Computed properties of Ca3MgGe2 (Pn-3m)

This crystal was derived from Mg2Ge (Fm-3m) by replacing 75% of the Mg by Ca in an ordered pattern.

Method
The geometry is from PBEsol (VASP, 500 eV cutoff) under symmetry constraints. Values from the machine-learned potential PET-OMAD-S follow a separate relaxation.

Computing times, on virtual CPUs of a shared Intel Xeon server
Method | k-points | One run
PBEsol (VASP) | 4×4×4 | 3 min on 1 CPU
PET-OMAD-S | n/a | under 1 s on 1 CPU
One run is the wall time to compute the 12-atom cell from scratch, at fixed geometry with those k-points, plus any analysis of its bands, orbitals and charges, which differs between methods.

The thermal expansion is from quasi-harmonic theory to first order, for the perfect crystal. Against 85 measured crystals, PBEsol's mean coefficient was typically 8% off in insulators and 12% in metals, mostly too low, and one time in ten a quarter off or more. The phonons were computed in supercells, with k-meshes of their own. The learned potential's expansion is only a rough guide: typically 10% off PBEsol's, and at times a third or more. The heat capacity is that of harmonic phonons and any free electrons at the static lattice, with the work of expansion. Against 97 measured crystals, PBEsol's heat capacity was typically 1.5% off, and one time in ten 5% or more.

Structure
Cubic, Pn-3m (No. 224, origin choice 1), with a = 6.964 Å
Ca 6d (0, 0, 1/2)
Mg 2a (0, 0, 0)
Ge 4c (1/4, 1/4, 3/4)

Stability
At 0 K, PBEsol finds no imaginary vibration at the zone centre. Its PBEsol energy of mixing from Mg2Ge and Ca2Ge in the Fm-3m structure is +33 meV/atom.

Properties
Method | Formation energy (eV/atom) | Volume per atom (Å³) | Mean linear thermal expansion coefficient at 300 K (10⁻⁶/K) | Heat capacity at constant pressure at 300 K (J/(K·mol of atoms))
PBEsol | −0.497 | 28.15 | 16.4 | 24.3
PET-OMAD-S | n/a | 28.19 | 14.2 | 24.2

It has no band gap in PBEsol.